Relaxed structures: InBiTe2

In InBiTe2, every In atom was replaced by Na or Au. Each began in the structure of InBiTe2, and the atoms and the lattice relaxed within its symmetry.

InBiTe2 (R-3m), relaxed in GAM (VASP):
{"group": "R-3m", "cell": {"a": 4.718, "c": 24.253}, "sites": [["Bi", "3a", 0, 0, 0], ["In", "3b", 0, 0, 0.5], ["Te", "6c", 0, 0, 0.2592]]}

InBiTe2 (R-3m), relaxed in TPSS (VASP):
{"group": "R-3m", "cell": {"a": 4.551, "c": 22.658}, "sites": [["Bi", "3a", 0, 0, 0], ["In", "3b", 0, 0, 0.5], ["Te", "6c", 0, 0, 0.2537]]}

InBiTe2 (R-3m), relaxed in HSE12 (our DFT code):
{"group": "R-3m", "cell": {"a": 4.528, "c": 22.793}, "sites": [["Bi", "3a", 0, 0, 0], ["In", "3b", 0, 0, 0.5], ["Te", "6c", 0, 0, 0.2554]]}

InBiTe2 (R-3m), relaxed in rev-vdW-DF2 (CP2K):
{"group": "R-3m", "cell": {"a": 4.592, "c": 22.817}, "sites": [["Bi", "3a", 0, 0, 0], ["In", "3b", 0, 0, 0.5], ["Te", "6c", 0, 0, 0.2532]]}

NaBiTe2 (R-3m), relaxed in GAM (VASP):
{"group": "R-3m", "cell": {"a": 4.623, "c": 23.462}, "sites": [["Bi", "3a", 0, 0, 0], ["Na", "3b", 0, 0, 0.5], ["Te", "6c", 0, 0, 0.2553]]}

NaBiTe2 (R-3m), relaxed in TPSS (VASP):
{"group": "R-3m", "cell": {"a": 4.486, "c": 22.889}, "sites": [["Bi", "3a", 0, 0, 0], ["Na", "3b", 0, 0, 0.5], ["Te", "6c", 0, 0, 0.2542]]}

NaBiTe2 (R-3m), relaxed in HSE06 (our DFT code):
{"group": "R-3m", "cell": {"a": 4.466, "c": 22.808}, "sites": [["Bi", "3a", 0, 0, 0], ["Na", "3b", 0, 0, 0.5], ["Te", "6c", 0, 0, 0.2549]]}

NaBiTe2 (R-3m), relaxed in HSE12 (our DFT code):
{"group": "R-3m", "cell": {"a": 4.46, "c": 22.788}, "sites": [["Bi", "3a", 0, 0, 0], ["Na", "3b", 0, 0, 0.5], ["Te", "6c", 0, 0, 0.255]]}

AuBiTe2 (R-3m), unstable to distortion according to a learned potential, relaxed in r2SCAN (our DFT code):
{"group": "R-3m", "cell": {"a": 4.356, "c": 20.905}, "sites": [["Au", "3b", 0, 0, 0.5], ["Bi", "3a", 0, 0, 0], ["Te", "6c", 0, 0, 0.2414]]}

AuBiTe2 (R-3m), unstable to distortion according to a learned potential, relaxed in PBEsol (our DFT code):
{"group": "R-3m", "cell": {"a": 4.288, "c": 20.748}, "sites": [["Au", "3b", 0, 0, 0.5], ["Bi", "3a", 0, 0, 0], ["Te", "6c", 0, 0, 0.2397]]}

AuBiTe2 (R-3m), unstable to distortion according to a learned potential, relaxed in GAM (VASP):
{"group": "R-3m", "cell": {"a": 4.533, "c": 21.713}, "sites": [["Au", "3b", 0, 0, 0.5], ["Bi", "3a", 0, 0, 0], ["Te", "6c", 0, 0, 0.2449]]}

AuBiTe2 (R-3m), unstable to distortion according to a learned potential, relaxed in TPSS (VASP):
{"group": "R-3m", "cell": {"a": 4.37, "c": 20.8}, "sites": [["Au", "3b", 0, 0, 0.5], ["Bi", "3a", 0, 0, 0], ["Te", "6c", 0, 0, 0.2405]]}

AuBiTe2 (R-3m), unstable to distortion according to a learned potential, relaxed in HSE06 (our DFT code):
{"group": "R-3m", "cell": {"a": 4.358, "c": 20.711}, "sites": [["Au", "3b", 0, 0, 0.5], ["Bi", "3a", 0, 0, 0], ["Te", "6c", 0, 0, 0.242]]}

AuBiTe2 (R-3m), unstable to distortion according to a learned potential, relaxed in HSE12 (our DFT code):
{"group": "R-3m", "cell": {"a": 4.361, "c": 20.675}, "sites": [["Au", "3b", 0, 0, 0.5], ["Bi", "3a", 0, 0, 0], ["Te", "6c", 0, 0, 0.2425]]}

AuBiTe2 (R-3m), unstable to distortion according to a learned potential, relaxed in rev-vdW-DF2 (CP2K):
{"group": "R-3m", "cell": {"a": 4.398, "c": 21.091}, "sites": [["Au", "3b", 0, 0, 0.5], ["Bi", "3a", 0, 0, 0], ["Te", "6c", 0, 0, 0.2403]]}

AuBiTe2 (R-3m), held on the lattice of InBiTe2, relaxed in r2SCAN (our DFT code):
{"group": "R-3m", "cell": {"a": 4.549, "c": 22.572}, "sites": [["Au", "3b", 0, 0, 0.5], ["Bi", "3a", 0, 0, 0], ["Te", "6c", 0, 0, 0.2442]]}

AuBiTe2 (R-3m), held on the lattice of InBiTe2, relaxed in PBEsol (our DFT code):
{"group": "R-3m", "cell": {"a": 4.487, "c": 22.117}, "sites": [["Au", "3b", 0, 0, 0.5], ["Bi", "3a", 0, 0, 0], ["Te", "6c", 0, 0, 0.241]]}

AuBiTe2 (R-3m), held on the lattice of InBiTe2, relaxed in GAM (VASP):
{"group": "R-3m", "cell": {"a": 4.718, "c": 24.25}, "sites": [["Au", "3b", 0, 0, 0.5], ["Bi", "3a", 0, 0, 0], ["Te", "6c", 0, 0, 0.2516]]}

AuBiTe2 (R-3m), held on the lattice of InBiTe2, relaxed in TPSS (VASP):
{"group": "R-3m", "cell": {"a": 4.552, "c": 22.657}, "sites": [["Au", "3b", 0, 0, 0.5], ["Bi", "3a", 0, 0, 0], ["Te", "6c", 0, 0, 0.2431]]}

AuBiTe2 (R-3m), held on the lattice of InBiTe2, relaxed in HSE06 (our DFT code):
{"group": "R-3m", "cell": {"a": 4.533, "c": 22.749}, "sites": [["Au", "3b", 0, 0, 0.5], ["Bi", "3a", 0, 0, 0], ["Te", "6c", 0, 0, 0.2465]]}

AuBiTe2 (R-3m), held on the lattice of InBiTe2, relaxed in HSE12 (our DFT code):
{"group": "R-3m", "cell": {"a": 4.528, "c": 22.798}, "sites": [["Au", "3b", 0, 0, 0.5], ["Bi", "3a", 0, 0, 0], ["Te", "6c", 0, 0, 0.2474]]}

AuBiTe2 (R-3m), held on the lattice of InBiTe2, relaxed in rev-vdW-DF2 (CP2K):
{"group": "R-3m", "cell": {"a": 4.591, "c": 22.829}, "sites": [["Au", "3b", 0, 0, 0.5], ["Bi", "3a", 0, 0, 0], ["Te", "6c", 0, 0, 0.2422]]}
